Relaxed structures: LaNiZn

In LaNiZn, every La atom was replaced by Ag or Tb. Each began in the structure of LaNiZn, and the atoms and the lattice relaxed within its symmetry.

LaNiZn (P-62m), relaxed in LDA (CP2K):
{"group": "P-62m", "cell": {"a": 7.054, "c": 3.853}, "sites": [["La", "3f", 0, 0.5818, 0], ["Ni", "1a", 0, 0, 0], ["Ni", "2d", "1/3", "2/3", 0.5], ["Zn", "3g", 0, 0.2263, 0.5]]}

AgNiZn (P-62m), unstable to distortion according to a learned potential, relaxed in r2SCAN (VASP):
{"group": "P-62m", "cell": {"a": 6.175, "c": 3.869}, "sites": [["Ag", "3f", 0, 0.569, 0], ["Ni", "1a", 0, 0, 0], ["Ni", "2d", "1/3", "2/3", 0.5], ["Zn", "3g", 0, 0.246, 0.5]]}

AgNiZn (P-62m), unstable to distortion according to a learned potential, relaxed in LDA (CP2K):
{"group": "P-62m", "cell": {"a": 6.068, "c": 3.81}, "sites": [["Ag", "3f", 0, 0.5684, 0], ["Ni", "1a", 0, 0, 0], ["Ni", "2d", "1/3", "2/3", 0.5], ["Zn", "3g", 0, 0.2457, 0.5]]}
